Relaxed structures: Sn2Ge3

In Sn2Ge3, every Sn atom was replaced by Si or Pb. Each began in the structure of Sn2Ge3, and the atoms and the lattice relaxed within its symmetry.

Sn2Ge3 (R-3m), relaxed in r2SCAN (our DFT code):
{"group": "R-3m", "cell": {"a": 4.27, "c": 52.624}, "sites": [["Ge", "6c", 0, 0, 0.0823], ["Ge", "6c", 0, 0, 0.1292], ["Ge", "6c", 0, 0, 0.4765], ["Sn", "6c", 0, 0, 0.2684], ["Sn", "6c", 0, 0, 0.322]]}

Sn2Ge3 (R-3m), relaxed in PBEsol (our DFT code):
{"group": "R-3m", "cell": {"a": 4.253, "c": 52.707}, "sites": [["Ge", "6c", 0, 0, 0.0825], ["Ge", "6c", 0, 0, 0.1293], ["Ge", "6c", 0, 0, 0.4765], ["Sn", "6c", 0, 0, 0.2683], ["Sn", "6c", 0, 0, 0.3217]]}

Sn2Ge3 (R-3m), relaxed in LDA (VASP):
{"group": "R-3m", "cell": {"a": 4.233, "c": 52.424}, "sites": [["Ge", "6c", 0, 0, 0.0823], ["Ge", "6c", 0, 0, 0.1292], ["Ge", "6c", 0, 0, 0.4765], ["Sn", "6c", 0, 0, 0.2685], ["Sn", "6c", 0, 0, 0.3218]]}

Si2Ge3 (R-3m), relaxed in r2SCAN (our DFT code):
{"group": "R-3m", "cell": {"a": 3.943, "c": 48.267}, "sites": [["Ge", "6c", 0, 0, 0.073], ["Ge", "6c", 0, 0, 0.1238], ["Ge", "6c", 0, 0, 0.4746], ["Si", "6c", 0, 0, 0.2767], ["Si", "6c", 0, 0, 0.3256]]}

Si2Ge3 (R-3m), relaxed in PBEsol (our DFT code):
{"group": "R-3m", "cell": {"a": 3.94, "c": 48.218}, "sites": [["Ge", "6c", 0, 0, 0.0728], ["Ge", "6c", 0, 0, 0.1237], ["Ge", "6c", 0, 0, 0.4746], ["Si", "6c", 0, 0, 0.2768], ["Si", "6c", 0, 0, 0.3256]]}

Si2Ge3 (R-3m), relaxed in LDA (VASP):
{"group": "R-3m", "cell": {"a": 3.928, "c": 48.064}, "sites": [["Ge", "6c", 0, 0, 0.0728], ["Ge", "6c", 0, 0, 0.1237], ["Ge", "6c", 0, 0, 0.4746], ["Si", "6c", 0, 0, 0.2769], ["Si", "6c", 0, 0, 0.3256]]}

Pb2Ge3 (R-3m), unstable to distortion according to a learned potential, relaxed in PBEsol (our DFT code):
{"group": "R-3m", "cell": {"a": 3.956, "c": 63.071}, "sites": [["Ge", "6c", 0, 0, 0.0949], ["Ge", "6c", 0, 0, 0.1335], ["Ge", "6c", 0, 0, 0.4805], ["Pb", "6c", 0, 0, 0.2627], ["Pb", "6c", 0, 0, 0.3134]]}

Pb2Ge3 (R-3m), unstable to distortion according to a learned potential, relaxed in LDA (VASP):
{"group": "R-3m", "cell": {"a": 3.937, "c": 62.593}, "sites": [["Ge", "6c", 0, 0, 0.0946], ["Ge", "6c", 0, 0, 0.1333], ["Ge", "6c", 0, 0, 0.4804], ["Pb", "6c", 0, 0, 0.2632], ["Pb", "6c", 0, 0, 0.3136]]}

Pb2Ge3 (R-3m), held on the lattice of Sn2Ge3, relaxed in r2SCAN (our DFT code):
{"group": "R-3m", "cell": {"a": 4.27, "c": 52.626}, "sites": [["Ge", "6c", 0, 0, 0.086], ["Ge", "6c", 0, 0, 0.1318], ["Ge", "6c", 0, 0, 0.477], ["Pb", "6c", 0, 0, 0.2649], ["Pb", "6c", 0, 0, 0.3196]]}

Pb2Ge3 (R-3m), held on the lattice of Sn2Ge3, relaxed in PBEsol (our DFT code):
{"group": "R-3m", "cell": {"a": 4.253, "c": 52.707}, "sites": [["Ge", "6c", 0, 0, 0.0863], ["Ge", "6c", 0, 0, 0.1321], ["Ge", "6c", 0, 0, 0.477], ["Pb", "6c", 0, 0, 0.2647], ["Pb", "6c", 0, 0, 0.3193]]}

Pb2Ge3 (R-3m), held on the lattice of Sn2Ge3, relaxed in LDA (VASP):
{"group": "R-3m", "cell": {"a": 4.233, "c": 52.425}, "sites": [["Ge", "6c", 0, 0, 0.086], ["Ge", "6c", 0, 0, 0.1319], ["Ge", "6c", 0, 0, 0.4769], ["Pb", "6c", 0, 0, 0.2654], ["Pb", "6c", 0, 0, 0.3196]]}
